Relaxed structures: Zn3Se2Te

The amount of S in Zn3Se2Te was varied, by putting it in place of one Te atom in cells of 36 and 24 atoms. In each cell the atoms and the lattice relaxed.

Zn3Se2Te (P63mc), relaxed in HSE06 (VASP):
{"group": "P6_3mc", "cell": {"a": 4.13, "c": 20.337}, "sites": [["Se", "2b", "1/3", "2/3", 0.4552], ["Se", "2b", "1/3", "2/3", 0.7953], ["Te", "2b", "1/3", "2/3", 0.1239], ["Zn", "2b", "1/3", "2/3", 0.3333], ["Zn", "2b", "1/3", "2/3", 0.6741], ["Zn", "2b", "1/3", "2/3", 0.9932]]}

Zn3Se2Te (P63mc), relaxed in PBEsol (VASP):
{"group": "P6_3mc", "cell": {"a": 4.083, "c": 20.139}, "sites": [["Se", "2b", "1/3", "2/3", 0.4551], ["Se", "2b", "1/3", "2/3", 0.7953], ["Te", "2b", "1/3", "2/3", 0.1237], ["Zn", "2b", "1/3", "2/3", 0.3333], ["Zn", "2b", "1/3", "2/3", 0.6742], ["Zn", "2b", "1/3", "2/3", 0.9933]]}

Zn3Se2Te (P63mc), relaxed in BEEF-vdW (VASP):
{"group": "P6_3mc", "cell": {"a": 4.188, "c": 20.658}, "sites": [["Se", "2b", "1/3", "2/3", 0.4551], ["Se", "2b", "1/3", "2/3", 0.795], ["Te", "2b", "1/3", "2/3", 0.1239], ["Zn", "2b", "1/3", "2/3", 0.3336], ["Zn", "2b", "1/3", "2/3", 0.6738], ["Zn", "2b", "1/3", "2/3", 0.9936]]}

S substituting for Te in Zn3Se2Te (P63mc), 16.7% S, relaxed in HSE06 (VASP):
{"group": "P31m", "cell": {"a": 7.103, "c": 20.189}, "sites": [["S", "1a", 0, 0, 0.1243], ["Se", "1a", 0, 0, 0.4554], ["Se", "1a", 0, 0, 0.7956], ["Se", "2b", "1/3", "2/3", 0.452], ["Se", "2b", "1/3", "2/3", 0.798], ["Se", "3c", 0, 0.3285, 0.9589], ["Se", "3c", 0, 0.3286, 0.2913], ["Te", "2b", "1/3", "2/3", 0.1251], ["Te", "3c", 0, 0.335, 0.6238], ["Zn", "1a", 0, 0, 0.0045], ["Zn", "1a", 0, 0, 0.3338], ["Zn", "1a", 0, 0, 0.6737], ["Zn", "2b", "1/3", "2/3", 0.3288], ["Zn", "2b", "1/3", "2/3", 0.676], ["Zn", "2b", "1/3", "2/3", 0.9948], ["Zn", "3c", 0, 0.3059, 0.1688], ["Zn", "3c", 0, 0.3304, 0.8363], ["Zn", "3c", 0, 0.3355, 0.4921]]}

S substituting for Te in Zn3Se2Te (P63mc), 16.7% S, relaxed in PBEsol (VASP):
{"group": "P31m", "cell": {"a": 7.022, "c": 19.992}, "sites": [["S", "1a", 0, 0, 0.1241], ["Se", "1a", 0, 0, 0.4555], ["Se", "1a", 0, 0, 0.7954], ["Se", "2b", "1/3", "2/3", 0.4518], ["Se", "2b", "1/3", "2/3", 0.7981], ["Se", "3c", 0, 0.3283, 0.959], ["Se", "3c", 0, 0.3284, 0.2911], ["Te", "2b", "1/3", "2/3", 0.1252], ["Te", "3c", 0, 0.3353, 0.6235], ["Zn", "1a", 0, 0, 0.0049], ["Zn", "1a", 0, 0, 0.3338], ["Zn", "1a", 0, 0, 0.6735], ["Zn", "2b", "1/3", "2/3", 0.3287], ["Zn", "2b", "1/3", "2/3", 0.6763], ["Zn", "2b", "1/3", "2/3", 0.995], ["Zn", "3c", 0, 0.305, 0.1687], ["Zn", "3c", 0, 0.3303, 0.8364], ["Zn", "3c", 0, 0.3356, 0.4922]]}

S substituting for Te in Zn3Se2Te (P63mc), 16.7% S, relaxed in r2SCAN (VASP):
{"group": "P31m", "cell": {"a": 7.062, "c": 20.099}, "sites": [["S", "1a", 0, 0, 0.1243], ["Se", "1a", 0, 0, 0.4556], ["Se", "1a", 0, 0, 0.7953], ["Se", "2b", "1/3", "2/3", 0.4519], ["Se", "2b", "1/3", "2/3", 0.7978], ["Se", "3c", 0, 0.3283, 0.2914], ["Se", "3c", 0, 0.3283, 0.9587], ["Te", "2b", "1/3", "2/3", 0.1251], ["Te", "3c", 0, 0.3351, 0.6237], ["Zn", "1a", 0, 0, 0.0047], ["Zn", "1a", 0, 0, 0.3342], ["Zn", "1a", 0, 0, 0.6735], ["Zn", "2b", "1/3", "2/3", 0.3289], ["Zn", "2b", "1/3", "2/3", 0.676], ["Zn", "2b", "1/3", "2/3", 0.9948], ["Zn", "3c", 0, 0.3054, 0.169], ["Zn", "3c", 0, 0.3303, 0.8361], ["Zn", "3c", 0, 0.3357, 0.4922]]}

S substituting for Te in Zn3Se2Te (P63mc), 16.7% S, relaxed in BEEF-vdW (VASP):
{"group": "P31m", "cell": {"a": 7.196, "c": 20.498}, "sites": [["S", "1a", 0, 0, 0.1242], ["Se", "1a", 0, 0, 0.4554], ["Se", "1a", 0, 0, 0.7951], ["Se", "2b", "1/3", "2/3", 0.4519], ["Se", "2b", "1/3", "2/3", 0.7979], ["Se", "3c", 0, 0.3282, 0.291], ["Se", "3c", 0, 0.3284, 0.9589], ["Te", "2b", "1/3", "2/3", 0.1251], ["Te", "3c", 0, 0.3354, 0.6238], ["Zn", "1a", 0, 0, 0.0047], ["Zn", "1a", 0, 0, 0.334], ["Zn", "1a", 0, 0, 0.673], ["Zn", "2b", "1/3", "2/3", 0.3289], ["Zn", "2b", "1/3", "2/3", 0.6761], ["Zn", "2b", "1/3", "2/3", 0.9953], ["Zn", "3c", 0, 0.3055, 0.1685], ["Zn", "3c", 0, 0.3299, 0.8364], ["Zn", "3c", 0, 0.3357, 0.4925]]}

S substituting for Te in Zn3Se2Te (P63mc), 25% S, relaxed in HSE06 (VASP):
24
Lattice="4.0894 0 0 -2.0447 3.5415 0 0 0 40.2603" pbc="T T T"
Zn 0 2.361 0.172
S 0 2.361 2.529
Zn 2.045 1.181 3.189
Se 2.045 1.181 5.668
Zn 0 2.361 6.462
Se 0 2.361 8.94
Zn 2.045 1.181 9.733
Te 2.045 1.181 12.391
Zn 0 2.361 13.437
Se 0 2.361 15.9
Zn 2.045 1.181 16.693
Se 2.045 1.181 19.171
Zn 0 2.361 19.964
Te 0 2.361 22.621
Zn 2.045 1.181 23.666
Se 2.045 1.181 26.128
Zn 0 2.361 26.921
Se 0 2.361 29.398
Zn 2.045 1.181 30.191
Te 2.045 1.181 32.849
Zn 0 2.361 33.896
Se 0 2.361 36.359
Zn 2.045 1.181 37.152
Se 2.045 1.181 39.628

S substituting for Te in Zn3Se2Te (P63mc), 25% S, relaxed in PBEsol (VASP):
24
Lattice="4.0437 0 0 -2.0219 3.502 0 0 0 39.8373" pbc="T T T"
Zn 0 2.335 0.18
S 0 2.335 2.509
Zn 2.022 1.167 3.153
Se 2.022 1.167 5.606
Zn 0 2.335 6.393
Se 0 2.335 8.842
Zn 2.022 1.167 9.63
Te 2.022 1.167 12.253
Zn 0 2.335 13.294
Se 0 2.335 15.727
Zn 2.022 1.167 16.513
Se 2.022 1.167 18.964
Zn 0 2.335 19.753
Te 0 2.335 22.376
Zn 2.022 1.167 23.419
Se 2.022 1.167 25.852
Zn 0 2.335 26.639
Se 0 2.335 29.09
Zn 2.022 1.167 29.88
Te 2.022 1.167 32.504
Zn 0 2.335 33.547
Se 0 2.335 35.98
Zn 2.022 1.167 36.768
Se 2.022 1.167 39.217

S substituting for Te in Zn3Se2Te (P63mc), 25% S, relaxed in r2SCAN (VASP):
24
Lattice="4.0648 0 0 -2.0324 3.5202 0 0 0 40.0504" pbc="T T T"
Zn 0 2.347 0.183
S 0 2.347 2.523
Zn 2.032 1.173 3.181
Se 2.032 1.173 5.644
Zn 0 2.347 6.436
Se 0 2.347 8.895
Zn 2.032 1.173 9.687
Te 2.032 1.173 12.326
Zn 0 2.347 13.37
Se 0 2.347 15.814
Zn 2.032 1.173 16.606
Se 2.032 1.173 19.065
Zn 0 2.347 19.857
Te 0 2.347 22.497
Zn 2.032 1.173 23.541
Se 2.032 1.173 25.986
Zn 0 2.347 26.777
Se 0 2.347 29.237
Zn 2.032 1.173 30.03
Te 2.032 1.173 32.671
Zn 0 2.347 33.716
Se 0 2.347 36.165
Zn 2.032 1.173 36.959
Se 2.032 1.173 39.424

S substituting for Te in Zn3Se2Te (P63mc), 25% S, relaxed in BEEF-vdW (VASP):
24
Lattice="4.1442 0 0 -2.0721 3.589 0 0 0 40.8448" pbc="T T T"
Zn 0 2.393 0.183
S 0 2.393 2.561
Zn 2.072 1.196 3.232
Se 2.072 1.196 5.739
Zn 0 2.393 6.547
Se 0 2.393 9.056
Zn 2.072 1.196 9.871
Te 2.072 1.196 12.562
Zn 0 2.393 13.623
Se 0 2.393 16.12
Zn 2.072 1.196 16.936
Se 2.072 1.196 19.445
Zn 0 2.393 20.261
Te 0 2.393 22.952
Zn 2.072 1.196 24.013
Se 2.072 1.196 26.509
Zn 0 2.393 27.323
Se 0 2.393 29.831
Zn 2.072 1.196 30.646
Te 2.072 1.196 33.334
Zn 0 2.393 34.392
Se 0 2.393 36.887
Zn 2.072 1.196 37.699
Se 2.072 1.196 40.206
